Ag2InGa2 (P63/mmc)

This crystal was modelled from Au2InGa2 (P63/mmc) by replacing Au by Ag.

VASP relaxed the cell in r2SCAN, with PBE PAW potentials (Ga_d, Ag, In_d), a 500 eV cutoff, Gaussian smearing of 0.1 eV. A copy was also relaxed with PBEsol (VASP) and the machine-learned potential PET-OMat-S.

Computing times, on virtual CPUs of a shared Intel Xeon server
Method | k-points | One run
r2SCAN (VASP) | 9×9×3 | not given
r2SCAN (GPAW) | 9×9×3 | 1.8 min on 8 CPUs
PBEsol (VASP) | 9×9×3 | not given
r2SCAN+D3(BJ) (VASP) | 9×9×3 | not given
mBEEF (VASP) | 9×9×3 | not given
PET-OMat-S | n/a | under 1 s on 1 CPU
One run is the wall time to compute the 10-atom cell from scratch, at fixed geometry with those k-points, plus any analysis of its bands, orbitals and charges, which differs between methods.

A machine-learned potential finds that this structure, once disturbed, distorts and gains at least 21 meV per atom. The density of states is a broadened average over interpolated bands, and can be 20% or more from the value at the Fermi level itself.

data_Ag2InGa2
_symmetry_space_group_name_H-M 'P63/mmc'
_symmetry_Int_Tables_number 194
_cell_length_a 4.201
_cell_length_b 4.201
_cell_length_c 13.385
_cell_angle_alpha 90
_cell_angle_beta 90
_cell_angle_gamma 120
loop_
_atom_site_label
_atom_site_fract_x
_atom_site_fract_y
_atom_site_fract_z
Ga1 0.6667 0.3333 0.0557
In1 0 0 0.25
Ag1 0.3333 0.6667 0.1421

At 0 K, PET-OMat-S finds almost no stiffness against one strain. In r2SCAN it is unstable against its elements.

Property | Method and value
Formation energy (eV/atom) | r2SCAN gives 0.040, PBEsol gives 0.014, PET-OMat-S gives 0.022
Volume per atom (Å³) | r2SCAN gives 20.46, PBEsol gives 20.00, PET-OMat-S gives 21.70
Density of states at E_F (states/eV per atom) | r2SCAN gives 0.33, PBEsol gives 0.35

It has no band gap in r2SCAN.